Relaxed structures: Ni2GeSi

Biaxial strain was applied to Ni2GeSi in the (001) plane. Positive strain is tensile. Indices refer to the conventional cell of the ordered crystal (P21/m). The atoms and the rest of the lattice relaxed, so that the only stress is the imposed one.

Ni2GeSi (P21/m), -1% biaxial strain in the (001) plane, relaxed in PBEsol (VASP):
{"group": "P2_1/m", "cell": {"a": 5.177, "b": 3.337, "c": 5.724, "beta": 90.0}, "sites": [["Ge", "2e", 0.3133, 0.25, 0.0879], ["Ni", "2e", 0.0024, 0.75, 0.2], ["Ni", "2e", 0.4876, 0.25, 0.6792], ["Si", "2e", 0.1828, 0.75, 0.579]]}

Ni2GeSi (P21/m), +1% biaxial strain in the (001) plane, relaxed in PBEsol (VASP):
{"group": "P2_1/m", "cell": {"a": 5.281, "b": 3.404, "c": 5.606, "beta": 90.2}, "sites": [["Ge", "2e", 0.3135, 0.75, 0.9074], ["Ni", "2e", 0.0022, 0.25, 0.8023], ["Ni", "2e", 0.4867, 0.75, 0.3218], ["Si", "2e", 0.1828, 0.25, 0.4176]]}

Ni2GeSi (P21/m), +2% biaxial strain in the (001) plane, relaxed in PBEsol (VASP):
{"group": "P2_1/m", "cell": {"a": 5.333, "b": 3.438, "c": 5.544, "beta": 90.29}, "sites": [["Ge", "2e", 0.3133, 0.75, 0.9048], ["Ni", "2e", 0.0021, 0.25, 0.8032], ["Ni", "2e", 0.4864, 0.75, 0.3222], ["Si", "2e", 0.1827, 0.25, 0.4157]]}

Ni2GeSi (P21/m), +2% biaxial strain in the (001) plane, other dimensions held, relaxed in PBEsol (VASP):
{"group": "P2_1/m", "cell": {"a": 5.333, "b": 3.438, "c": 5.664, "beta": 90.1}, "sites": [["Ge", "2e", 0.3119, 0.75, 0.9078], ["Ni", "2e", 0.0009, 0.25, 0.8001], ["Ni", "2e", 0.4881, 0.75, 0.321], ["Si", "2e", 0.1845, 0.25, 0.4179]]}
